Relaxed structures: Sr3In2Sn2

In Sr3In2Sn2, one Sn atom in 10 was replaced by Al, Zn or Ge. All runs used one cell of 35 atoms, in which the atoms and the lattice relaxed.

Sr3In2Sn2 (started in Immm), relaxed in HSE06:
{"group": "C2/m", "cell": {"a": 6.823, "b": 20.695, "c": 4.619, "beta": 132.58}, "sites": [["In", "4h", 0, 0.4336, 0.5], ["Sn", "4g", 0, 0.3525, 0], ["Sr", "2c", 0, 0, 0.5], ["Sr", "4g", 0, 0.1842, 0]]}

Sr3In2Sn2 (started in Immm), relaxed in HISS:
{"group": "C2/m", "cell": {"a": 6.825, "b": 20.603, "c": 4.607, "beta": 132.43}, "sites": [["In", "4h", 0, 0.4337, 0.5], ["Sn", "4g", 0, 0.3531, 0], ["Sr", "2c", 0, 0, 0.5], ["Sr", "4g", 0, 0.184, 0]]}

Al substituting for Sn in Sr3In2Sn2 (Immm), 1 in 10, relaxed in r2SCAN:
35
Lattice="9.2485 -4.9983 0 4.6233 9.9949 0 6.9359 2.4983 10.3293" pbc="T T T"
Sr 9.254 0 0.014
Sr 4.605 4.972 0.004
Sr 9.266 5.022 0.004
Sr 13.866 4.995 0.014
In 6.914 -2.457 1.341
In 2.334 2.457 1.341
In 6.938 2.431 1.375
In 11.56 2.498 1.371
In 6.934 7.564 1.375
Sn 9.248 -2.5 3.013
Sn 4.625 2.507 3.051
Sn 9.249 2.5 3.05
Sn 13.871 2.496 3.05
Sn 9.246 7.487 3.051
Sr 6.93 -0.01 3.808
Sr 11.557 -0.007 3.8
Sr 6.936 4.997 3.812
Sr 11.562 5.002 3.8
Sr 6.941 10.005 3.808
Sr 13.885 -2.48 6.532
Sr 9.24 2.503 6.54
Sr 13.88 2.493 6.54
Sr 9.234 7.476 6.532
Sr 13.872 7.495 6.505
Sn 11.567 0.011 7.314
Al 6.936 4.997 7.35
Sn 11.553 4.985 7.314
Sn 16.189 4.987 7.286
Sn 11.554 10.004 7.286
In 13.98 -0.014 8.912
In 9.14 5.01 8.912
In 18.496 4.996 8.962
In 13.877 5.091 8.96
In 13.866 9.9 8.96
Sr 11.56 2.498 10.279

Al substituting for Sn in Sr3In2Sn2 (Immm), 1 in 10, relaxed in PBEsol (doubtful: it relaxed to a cell whose proportions differ from the given one's by over 8%):
35
Lattice="9.1606 -4.896 0 4.58 9.7915 0 6.8703 2.4477 10.265" pbc="T T T"
Sr 9.164 0.002 0.017
Sr 4.565 4.875 0
Sr 9.176 4.916 0
Sr 13.737 4.893 0.017
In 6.846 -2.415 1.337
In 2.314 2.415 1.337
In 6.871 2.405 1.368
In 11.451 2.448 1.365
In 6.87 7.386 1.368
Sn 9.161 -2.448 3.004
Sn 13.74 2.445 3.042
Sn 4.582 2.455 3.045
Sn 9.162 2.45 3.042
Sn 9.159 7.337 3.045
Sr 6.866 -0.007 3.795
Sr 11.446 -0.006 3.792
Sr 6.87 4.896 3.804
Sr 11.455 4.901 3.792
Sr 6.875 9.798 3.795
Sr 13.756 -2.426 6.478
Sr 13.751 2.439 6.486
Sr 9.15 2.457 6.486
Sr 9.145 7.321 6.478
Sr 13.741 7.343 6.454
Sn 16.037 4.89 7.225
Sn 11.444 9.797 7.225
Sn 11.458 0.01 7.259
Al 6.87 4.896 7.292
Sn 11.443 4.885 7.259
In 13.842 -0.011 8.859
In 9.059 4.906 8.859
In 18.321 4.895 8.901
In 13.748 4.968 8.9
In 13.733 9.719 8.9
Sr 11.451 2.448 10.214

Al substituting for Sn in Sr3In2Sn2 (Immm), 1 in 10, relaxed in HSE06:
35
Lattice="9.2465 -5.0112 0 4.6228 10.0216 0 6.9346 2.5052 10.3433" pbc="T T T"
Sr 9.253 0 0.009
Sr 4.601 4.983 0.009
Sr 9.268 5.038 0.009
Sr 13.862 5.01 0.009
In 6.914 -2.452 1.343
In 2.333 2.452 1.343
In 6.936 2.421 1.376
In 11.558 2.505 1.372
In 6.933 7.601 1.376
Sn 9.246 -2.506 3.008
Sn 4.623 2.516 3.047
Sn 9.246 2.508 3.047
Sn 13.87 2.502 3.047
Sn 9.246 7.506 3.047
Sr 6.928 -0.01 3.824
Sr 11.554 -0.005 3.812
Sr 6.935 5.011 3.821
Sr 11.561 5.015 3.812
Sr 6.941 10.031 3.824
Sr 13.883 -2.484 6.535
Sr 9.236 2.511 6.544
Sr 13.879 2.499 6.544
Sr 9.232 7.494 6.535
Sr 13.869 7.516 6.504
Sn 11.563 0.012 7.333
Sn 11.553 4.998 7.333
Sn 16.186 5.001 7.306
Sn 11.552 10.031 7.306
Al 6.935 5.011 7.358
In 13.977 -0.015 8.926
In 9.139 5.025 8.926
In 18.492 5.01 8.977
In 13.875 5.115 8.974
In 13.864 9.917 8.974
Sr 11.558 2.505 10.283

Al substituting for Sn in Sr3In2Sn2 (Immm), 1 in 10, relaxed in HISS:
35
Lattice="9.2246 -5.0215 0 4.6135 10.0452 0 6.9191 2.5118 10.3018" pbc="T T T"
Sr 9.231 -0.001 0.007
Sr 4.592 4.993 0.005
Sr 13.832 5.025 0.007
Sr 9.247 5.053 0.005
In 6.899 -2.466 1.339
In 2.326 2.466 1.339
In 6.921 2.435 1.368
In 11.532 2.512 1.362
In 6.918 7.612 1.368
Sn 9.225 -2.51 2.986
Sn 4.613 2.52 3.022
Sn 9.226 2.511 3.019
Sn 13.837 2.513 3.019
Sn 9.225 7.526 3.022
Sr 6.912 -0.008 3.804
Sr 11.53 -0.003 3.794
Sr 6.919 5.023 3.802
Sr 11.533 5.027 3.794
Sr 6.927 10.054 3.804
Sr 13.851 -2.487 6.513
Sr 9.218 2.52 6.521
Sr 13.846 2.505 6.521
Sr 9.213 7.511 6.513
Sr 13.838 7.535 6.485
Sn 11.534 0.011 7.314
Al 6.919 5.023 7.343
Sn 11.529 5.014 7.314
Sn 16.149 5.014 7.291
Sn 11.528 10.056 7.291
In 13.939 -0.009 8.894
In 9.124 5.034 8.894
In 18.451 5.024 8.942
In 13.844 5.117 8.941
In 13.833 9.952 8.941
Sr 11.532 2.512 10.247

Zn substituting for Sn in Sr3In2Sn2 (Immm), 1 in 10, relaxed in r2SCAN:
35
Lattice="9.2666 -4.9767 0 4.6309 9.949 0 6.9488 2.4861 10.3364" pbc="T T T"
Sr 9.27 -0.002 0.058
Sr 13.894 4.972 0.058
In 6.913 -2.458 1.337
In 2.352 2.456 1.337
In 6.945 2.454 1.376
In 11.582 2.485 1.365
In 6.952 7.494 1.376
Sn 9.266 -2.489 3.006
Sn 9.266 2.491 3.041
Sn 13.897 2.479 3.041
Sn 4.638 2.495 3.06
Sn 9.259 7.452 3.06
Sr 6.942 -0.008 3.814
Sr 11.571 -0.005 3.813
Sr 6.948 4.974 3.822
Sr 11.592 4.976 3.813
Sr 6.954 9.956 3.814
Sr 13.926 -2.422 6.542
Sr 13.923 2.442 6.538
Sr 9.24 2.529 6.538
Sr 9.237 7.393 6.542
Sr 13.897 7.46 6.513
Sn 11.583 0.016 7.349
Zn 6.948 4.974 7.298
Sn 11.58 4.954 7.349
Sn 16.227 4.956 7.291
Sn 11.567 9.963 7.291
In 14.065 0.003 8.905
In 9.098 4.967 8.905
In 13.912 5.037 8.962
In 18.53 4.971 8.961
In 13.882 9.882 8.962
Sr 11.582 2.485 10.266
Sr 11.558 7.431 10.325
Sr 16.237 7.488 10.325

Zn substituting for Sn in Sr3In2Sn2 (Immm), 1 in 10, relaxed in PBEsol (doubtful: it relaxed to a cell whose proportions differ from the given one's by over 8%):
35
Lattice="9.1791 -4.8663 0 4.5887 9.731 0 6.8839 2.4323 10.2787" pbc="T T T"
Sr 9.178 0.001 0.061
Sr 13.768 4.863 0.061
In 6.845 -2.418 1.333
In 2.333 2.417 1.333
In 6.879 2.423 1.369
In 11.473 2.432 1.361
In 6.889 7.307 1.369
Sn 9.179 -2.433 2.994
Sn 9.18 2.441 3.035
Sn 13.766 2.423 3.035
Sn 4.595 2.44 3.056
Sn 9.172 7.29 3.056
Sr 6.878 -0.006 3.802
Sr 11.459 -0.005 3.808
Sr 6.884 4.865 3.82
Sr 11.488 4.869 3.808
Sr 6.889 9.736 3.802
Sr 13.795 -2.364 6.488
Sr 13.794 2.385 6.484
Sr 9.153 2.479 6.484
Sr 9.151 7.228 6.488
Sr 13.768 7.297 6.463
Sn 16.078 4.85 7.233
Sn 11.457 9.745 7.233
Sn 11.476 0.016 7.299
Sn 11.471 4.848 7.299
Zn 6.884 4.865 7.259
In 13.92 0.007 8.86
In 9.026 4.857 8.86
In 13.785 4.915 8.908
In 18.357 4.864 8.906
In 13.75 9.68 8.908
Sr 11.473 2.432 10.215
Sr 11.456 7.276 10.264
Sr 16.079 7.319 10.264

Zn substituting for Sn in Sr3In2Sn2 (Immm), 1 in 10, relaxed in HSE06:
35
Lattice="9.2735 -4.9913 0 4.6341 9.9776 0 6.9538 2.4932 10.3555" pbc="T T T"
Sr 9.279 -0.006 0.055
Sr 13.901 4.991 0.055
In 6.916 -2.45 1.344
In 2.357 2.448 1.344
In 6.948 2.436 1.377
In 11.59 2.492 1.362
In 6.959 7.54 1.377
Sn 9.273 -2.497 3.002
Sn 9.273 2.499 3.036
Sn 13.907 2.485 3.036
Sn 4.64 2.501 3.059
Sn 9.266 7.475 3.059
Sr 6.95 -0.006 3.834
Sr 11.58 -0.003 3.823
Sr 6.953 4.988 3.816
Sr 11.6 4.987 3.823
Sr 6.957 9.982 3.834
Sr 13.926 -2.432 6.549
Sr 9.252 2.534 6.542
Sr 13.928 2.451 6.542
Sr 9.254 7.417 6.549
Sr 13.907 7.481 6.515
Zn 6.953 4.988 7.317
Sn 16.239 4.967 7.316
Sn 11.575 9.995 7.316
Sn 11.585 0.018 7.37
Sn 11.595 4.966 7.37
In 14.058 0.001 8.929
In 9.122 4.983 8.929
In 18.544 4.985 8.981
In 13.923 5.064 8.981
In 13.891 9.898 8.981
Sr 11.59 2.492 10.276
Sr 11.564 7.453 10.35
Sr 16.25 7.509 10.35

Zn substituting for Sn in Sr3In2Sn2 (Immm), 1 in 10, relaxed in HISS:
35
Lattice="9.2499 -5.0062 0 4.6235 10.0095 0 6.9367 2.5017 10.3073" pbc="T T T"
Sr 9.259 -0.008 0.05
Sr 13.864 5.01 0.05
In 6.901 -2.451 1.337
In 2.348 2.45 1.337
In 6.932 2.432 1.368
In 11.561 2.501 1.351
In 6.941 7.576 1.368
Sn 9.25 -2.504 2.979
Sn 4.629 2.508 3.03
Sn 9.251 2.505 3.007
Sn 13.872 2.497 3.007
Sn 9.244 7.5 3.03
Sr 6.932 -0.006 3.813
Sr 11.554 0 3.798
Sr 6.936 5.004 3.793
Sr 11.569 5.002 3.798
Sr 6.941 10.015 3.813
Sr 13.895 -2.437 6.525
Sr 9.227 2.544 6.518
Sr 13.895 2.458 6.518
Sr 9.228 7.439 6.525
Sr 13.873 7.506 6.492
Sn 11.554 0.018 7.346
Zn 6.936 5.004 7.302
Sn 11.569 4.984 7.346
Sn 16.197 4.986 7.297
Sn 11.55 10.025 7.297
In 14.02 0.002 8.89
In 9.103 5 8.89
In 18.498 5.003 8.941
In 13.888 5.081 8.943
In 13.859 9.931 8.943
Sr 11.561 2.501 10.228
Sr 11.531 7.474 10.301
Sr 16.215 7.538 10.301

Ge substituting for Sn in Sr3In2Sn2 (Immm), 1 in 10, relaxed in r2SCAN:
35
Lattice="9.1912 -4.9998 0 4.5957 9.9999 0 6.8934 2.5 10.305" pbc="T T T"
Sr 9.191 0.021 0.016
Sr 4.596 9.979 0.016
In 6.914 -2.517 1.346
In 2.277 2.517 1.346
In 11.489 2.5 1.379
In 6.897 2.567 1.373
In 6.89 7.433 1.373
Sn 4.589 2.503 3.033
Sn 9.198 7.497 3.033
Sn 9.191 -2.5 3.062
Sn 9.185 2.503 3.065
Sn 13.794 2.498 3.065
Sr 6.886 -0.004 3.778
Sr 11.483 0 3.802
Sr 11.495 5 3.802
Sr 6.901 10.004 3.778
Sr 6.893 5 3.866
Sr 13.841 -2.465 6.519
Sr 9.145 2.528 6.524
Sr 13.833 2.472 6.524
Sr 9.137 7.465 6.519
Sr 13.787 7.5 6.522
Sn 16.087 5.019 7.245
Sn 11.487 9.981 7.245
Sn 11.519 0.006 7.271
Ge 6.893 5 7.262
Sn 11.46 4.994 7.271
In 13.898 0.004 8.894
In 9.08 4.996 8.894
In 13.781 4.967 8.934
In 18.382 5 8.933
In 13.793 10.033 8.934
Sr 11.489 2.5 10.287
Sr 11.471 7.489 10.289
Sr 16.103 7.511 10.289

Ge substituting for Sn in Sr3In2Sn2 (Immm), 1 in 10, relaxed in PBEsol (doubtful: it relaxed to a cell whose proportions differ from the given one's by over 8%):
35
Lattice="9.1081 -4.8963 0 4.5521 9.789 0 6.8301 2.4464 10.2465" pbc="T T T"
Sr 9.106 0.02 0.018
Sr 4.554 9.767 0.018
In 6.85 -2.466 1.34
In 2.257 2.464 1.34
In 11.384 2.446 1.373
In 6.835 2.516 1.367
In 6.825 7.272 1.367
Sn 4.547 2.452 3.026
Sn 9.113 7.336 3.026
Sn 9.108 -2.449 3.053
Sn 9.101 2.45 3.058
Sn 13.666 2.442 3.058
Sr 6.823 -0.004 3.769
Sr 11.377 -0.002 3.796
Sr 11.391 4.893 3.796
Sr 6.837 9.791 3.769
Sr 6.83 4.894 3.86
Sr 13.719 -2.412 6.467
Sr 13.71 2.419 6.473
Sr 9.058 2.472 6.473
Sr 9.048 7.303 6.467
Sr 13.66 7.34 6.47
Sn 11.412 0.007 7.222
Ge 6.83 4.894 7.211
Sn 11.356 4.884 7.222
Sn 15.942 4.919 7.192
Sn 11.378 9.761 7.192
In 13.771 0.002 8.843
In 8.997 4.889 8.843
In 13.658 4.862 8.881
In 18.214 4.892 8.88
In 13.662 9.819 8.881
Sr 11.384 2.446 10.23
Sr 11.364 7.329 10.226
Sr 15.956 7.352 10.226

Ge substituting for Sn in Sr3In2Sn2 (Immm), 1 in 10, relaxed in HSE06:
35
Lattice="9.1881 -5.0139 0 4.5963 10.0319 0 6.8922 2.509 10.3161" pbc="T T T"
Sr 9.188 0.024 0.018
Sr 4.597 10.009 0.018
In 6.913 -2.528 1.347
In 2.276 2.53 1.347
In 11.487 2.51 1.38
In 6.896 2.587 1.373
In 6.889 7.447 1.373
Sn 4.588 2.51 3.028
Sn 9.197 7.523 3.028
Sn 9.189 -2.506 3.058
Sn 9.183 2.512 3.061
Sn 13.79 2.508 3.061
Sr 6.884 -0.002 3.787
Sr 11.48 0.002 3.813
Sr 11.493 5.018 3.813
Sr 6.901 10.035 3.787
Sr 6.893 5.017 3.877
Sr 13.836 -2.472 6.52
Sr 9.145 2.536 6.525
Sr 13.828 2.484 6.525
Sr 9.137 7.491 6.52
Sr 13.785 7.526 6.523
Sn 11.517 0.007 7.287
Ge 6.893 5.017 7.279
Sn 11.456 5.012 7.287
Sn 16.084 5.038 7.259
Sn 11.486 10.014 7.259
In 13.894 0.008 8.906
In 9.08 5.011 8.906
In 13.779 4.982 8.944
In 18.379 5.019 8.944
In 13.791 10.069 8.944
Sr 11.487 2.51 10.3
Sr 11.469 7.515 10.296
Sr 16.101 7.537 10.296

Ge substituting for Sn in Sr3In2Sn2 (Immm), 1 in 10, relaxed in HISS:
35
Lattice="9.164 -5.0268 0 4.5847 10.0586 0 6.8744 2.5159 10.2705" pbc="T T T"
Sr 9.165 0.023 0.017
Sr 4.585 10.037 0.017
In 6.894 -2.532 1.339
In 2.271 2.534 1.339
In 11.457 2.517 1.372
In 6.877 2.582 1.365
In 6.873 7.478 1.365
Sn 9.165 -2.512 3.032
Sn 4.576 2.518 3.002
Sn 9.158 2.52 3.034
Sn 13.755 2.514 3.034
Sn 9.174 7.542 3.002
Sr 6.866 -0.003 3.767
Sr 11.45 0.002 3.79
Sr 11.464 5.032 3.79
Sr 6.883 10.063 3.767
Sr 6.875 5.03 3.852
Sr 13.798 -2.479 6.496
Sr 9.122 2.543 6.501
Sr 13.791 2.491 6.501
Sr 9.115 7.512 6.496
Sr 13.749 7.546 6.497
Sn 16.041 5.047 7.241
Sn 11.457 10.045 7.241
Sn 11.488 0.008 7.266
Ge 6.875 5.03 7.262
Sn 11.425 5.026 7.266
In 13.857 0.007 8.869
In 9.057 5.026 8.869
In 13.741 5.005 8.906
In 18.331 5.033 8.907
In 13.757 10.088 8.906
Sr 11.457 2.517 10.252
Sr 11.44 7.536 10.254
Sr 16.058 7.557 10.254
